Relaxed structures: Mg2SeTe

Hydrostatic pressure was applied to Mg2SeTe. The atoms and the lattice relaxed at each pressure.

Mg2SeTe (P3m1), relaxed in SCAN (VASP):
{"group": "P3m1", "cell": {"a": 4.382, "c": 7.126}, "sites": [["Mg", "1a", 0, 0, 0.0001], ["Mg", "1b", "1/3", "2/3", 0.4592], ["Se", "1b", "1/3", "2/3", 0.099], ["Te", "1a", 0, 0, 0.6073]]}

Mg2SeTe (P3m1), relaxed in mBEEF (VASP):
{"group": "P3m1", "cell": {"a": 4.388, "c": 7.147}, "sites": [["Mg", "1a", 0, 0, 0.9985], ["Mg", "1b", "1/3", "2/3", 0.4601], ["Se", "1b", "1/3", "2/3", 0.1003], ["Te", "1a", 0, 0, 0.6067]]}

Mg2SeTe (P3m1), relaxed in revPBE0 (VASP):
{"group": "P3m1", "cell": {"a": 4.417, "c": 7.172}, "sites": [["Mg", "1a", 0, 0, 0.9995], ["Mg", "1b", "1/3", "2/3", 0.46], ["Se", "1b", "1/3", "2/3", 0.0993], ["Te", "1a", 0, 0, 0.6066]]}

Mg2SeTe (P3m1), at 1.5 GPa, relaxed in r2SCAN (VASP):
{"group": "P3m1", "cell": {"a": 4.344, "c": 7.057}, "sites": [["Mg", "1a", 0, 0, 0.0005], ["Mg", "1b", "1/3", "2/3", 0.4592], ["Se", "1b", "1/3", "2/3", 0.0982], ["Te", "1a", 0, 0, 0.6077]]}

Mg2SeTe (P3m1), at 1.5 GPa, relaxed in PBEsol (VASP):
{"group": "P3m1", "cell": {"a": 4.339, "c": 7.013}, "sites": [["Mg", "1a", 0, 0, 0.0021], ["Mg", "1b", "1/3", "2/3", 0.4592], ["Se", "1b", "1/3", "2/3", 0.0963], ["Te", "1a", 0, 0, 0.6079]]}

Mg2SeTe (P3m1), at 1.5 GPa, relaxed in SCAN (VASP):
{"group": "P3m1", "cell": {"a": 4.334, "c": 7.049}, "sites": [["Mg", "1a", 0, 0, 0.0007], ["Mg", "1b", "1/3", "2/3", 0.4586], ["Se", "1b", "1/3", "2/3", 0.098], ["Te", "1a", 0, 0, 0.6082]]}

Mg2SeTe (P3m1), at 1.5 GPa, relaxed in mBEEF (VASP):
{"group": "P3m1", "cell": {"a": 4.341, "c": 7.069}, "sites": [["Mg", "1a", 0, 0, 0.9992], ["Mg", "1b", "1/3", "2/3", 0.4596], ["Se", "1b", "1/3", "2/3", 0.0994], ["Te", "1a", 0, 0, 0.6073]]}

Mg2SeTe (P3m1), at 1.5 GPa, relaxed in HSE06 (VASP):
{"group": "P3m1", "cell": {"a": 4.345, "c": 7.05}, "sites": [["Mg", "1a", 0, 0, 0.0006], ["Mg", "1b", "1/3", "2/3", 0.4594], ["Se", "1b", "1/3", "2/3", 0.098], ["Te", "1a", 0, 0, 0.6075]]}

Mg2SeTe (P3m1), at 1.5 GPa, relaxed in revPBE0 (VASP):
{"group": "P3m1", "cell": {"a": 4.368, "c": 7.088}, "sites": [["Mg", "1a", 0, 0, 0.0004], ["Mg", "1b", "1/3", "2/3", 0.4596], ["Se", "1b", "1/3", "2/3", 0.0983], ["Te", "1a", 0, 0, 0.6073]]}

Mg2SeTe (P3m1), at 3 GPa, relaxed in r2SCAN (VASP):
{"group": "P3m1", "cell": {"a": 4.302, "c": 6.986}, "sites": [["Mg", "1a", 0, 0, 0.0012], ["Mg", "1b", "1/3", "2/3", 0.4587], ["Se", "1b", "1/3", "2/3", 0.0973], ["Te", "1a", 0, 0, 0.6083]]}

Mg2SeTe (P3m1), at 3 GPa, relaxed in PBEsol (VASP):
{"group": "P3m1", "cell": {"a": 4.3, "c": 6.93}, "sites": [["Mg", "1a", 0, 0, 0.0035], ["Mg", "1b", "1/3", "2/3", 0.4588], ["Se", "1b", "1/3", "2/3", 0.0949], ["Te", "1a", 0, 0, 0.6083]]}

Mg2SeTe (P3m1), at 3 GPa, relaxed in SCAN (VASP):
{"group": "P3m1", "cell": {"a": 4.294, "c": 6.979}, "sites": [["Mg", "1a", 0, 0, 0.0014], ["Mg", "1b", "1/3", "2/3", 0.4582], ["Se", "1b", "1/3", "2/3", 0.0972], ["Te", "1a", 0, 0, 0.6087]]}

Mg2SeTe (P3m1), at 3 GPa, relaxed in mBEEF (VASP):
{"group": "P3m1", "cell": {"a": 4.299, "c": 7.0}, "sites": [["Mg", "1a", 0, 0, 0], ["Mg", "1b", "1/3", "2/3", 0.459], ["Se", "1b", "1/3", "2/3", 0.0985], ["Te", "1a", 0, 0, 0.608]]}

Mg2SeTe (P3m1), at 3 GPa, relaxed in HSE06 (VASP):
{"group": "P3m1", "cell": {"a": 4.305, "c": 6.977}, "sites": [["Mg", "1a", 0, 0, 0.0015], ["Mg", "1b", "1/3", "2/3", 0.459], ["Se", "1b", "1/3", "2/3", 0.097], ["Te", "1a", 0, 0, 0.6081]]}

Mg2SeTe (P3m1), at 3 GPa, relaxed in revPBE0 (VASP):
{"group": "P3m1", "cell": {"a": 4.325, "c": 7.011}, "sites": [["Mg", "1a", 0, 0, 0.0013], ["Mg", "1b", "1/3", "2/3", 0.4591], ["Se", "1b", "1/3", "2/3", 0.0972], ["Te", "1a", 0, 0, 0.6078]]}

Mg2SeTe (P3m1), at 4.5 GPa, relaxed in r2SCAN (VASP):
{"group": "P3m1", "cell": {"a": 4.267, "c": 6.92}, "sites": [["Mg", "1a", 0, 0, 0.0021], ["Mg", "1b", "1/3", "2/3", 0.4583], ["Se", "1b", "1/3", "2/3", 0.0964], ["Te", "1a", 0, 0, 0.6088]]}

Mg2SeTe (P3m1), at 4.5 GPa, relaxed in PBEsol (VASP):
{"group": "P3m1", "cell": {"a": 4.267, "c": 6.846}, "sites": [["Mg", "1a", 0, 0, 0.0053], ["Mg", "1b", "1/3", "2/3", 0.4585], ["Se", "1b", "1/3", "2/3", 0.0931], ["Te", "1a", 0, 0, 0.6086]]}

Mg2SeTe (P3m1), at 4.5 GPa, relaxed in SCAN (VASP):
{"group": "P3m1", "cell": {"a": 4.258, "c": 6.914}, "sites": [["Mg", "1a", 0, 0, 0.0022], ["Mg", "1b", "1/3", "2/3", 0.4579], ["Se", "1b", "1/3", "2/3", 0.0964], ["Te", "1a", 0, 0, 0.609]]}

Mg2SeTe (P3m1), at 4.5 GPa, relaxed in mBEEF (VASP):
{"group": "P3m1", "cell": {"a": 4.263, "c": 6.937}, "sites": [["Mg", "1a", 0, 0, 0.0007], ["Mg", "1b", "1/3", "2/3", 0.4586], ["Se", "1b", "1/3", "2/3", 0.0977], ["Te", "1a", 0, 0, 0.6085]]}

Mg2SeTe (P3m1), at 4.5 GPa, relaxed in HSE06 (VASP):
{"group": "P3m1", "cell": {"a": 4.269, "c": 6.907}, "sites": [["Mg", "1a", 0, 0, 0.0025], ["Mg", "1b", "1/3", "2/3", 0.4586], ["Se", "1b", "1/3", "2/3", 0.0958], ["Te", "1a", 0, 0, 0.6085]]}

Mg2SeTe (P3m1), at 4.5 GPa, relaxed in revPBE0 (VASP):
{"group": "P3m1", "cell": {"a": 4.288, "c": 6.94}, "sites": [["Mg", "1a", 0, 0, 0.0023], ["Mg", "1b", "1/3", "2/3", 0.4587], ["Se", "1b", "1/3", "2/3", 0.0962], ["Te", "1a", 0, 0, 0.6083]]}

Mg2SeTe (P3m1), at 6 GPa, relaxed in r2SCAN (VASP):
{"group": "P3m1", "cell": {"a": 4.235, "c": 6.856}, "sites": [["Mg", "1a", 0, 0, 0.0031], ["Mg", "1b", "1/3", "2/3", 0.458], ["Se", "1b", "1/3", "2/3", 0.0953], ["Te", "1a", 0, 0, 0.6091]]}

Mg2SeTe (P3m1), at 6 GPa, relaxed in PBEsol (VASP):
{"group": "P3m1", "cell": {"a": 4.243, "c": 6.749}, "sites": [["Mg", "1a", 0, 0, 0.0082], ["Mg", "1b", "1/3", "2/3", 0.4585], ["Se", "1b", "1/3", "2/3", 0.0904], ["Te", "1a", 0, 0, 0.6084]]}

Mg2SeTe (P3m1), at 6 GPa, relaxed in SCAN (VASP):
{"group": "P3m1", "cell": {"a": 4.225, "c": 6.864}, "sites": [["Mg", "1a", 0, 0, 0.0017], ["Mg", "1b", "1/3", "2/3", 0.4583], ["Se", "1b", "1/3", "2/3", 0.0963], ["Te", "1a", 0, 0, 0.6092]]}

Mg2SeTe (P3m1), at 6 GPa, relaxed in mBEEF (VASP):
{"group": "P3m1", "cell": {"a": 4.23, "c": 6.879}, "sites": [["Mg", "1a", 0, 0, 0.0014], ["Mg", "1b", "1/3", "2/3", 0.4582], ["Se", "1b", "1/3", "2/3", 0.0969], ["Te", "1a", 0, 0, 0.609]]}

Mg2SeTe (P3m1), at 6 GPa, relaxed in HSE06 (VASP):
{"group": "P3m1", "cell": {"a": 4.238, "c": 6.839}, "sites": [["Mg", "1a", 0, 0, 0.0038], ["Mg", "1b", "1/3", "2/3", 0.4583], ["Se", "1b", "1/3", "2/3", 0.0946], ["Te", "1a", 0, 0, 0.6088]]}

Mg2SeTe (P3m1), at 6 GPa, relaxed in revPBE0 (VASP):
{"group": "P3m1", "cell": {"a": 4.256, "c": 6.872}, "sites": [["Mg", "1a", 0, 0, 0.0034], ["Mg", "1b", "1/3", "2/3", 0.4584], ["Se", "1b", "1/3", "2/3", 0.095], ["Te", "1a", 0, 0, 0.6087]]}
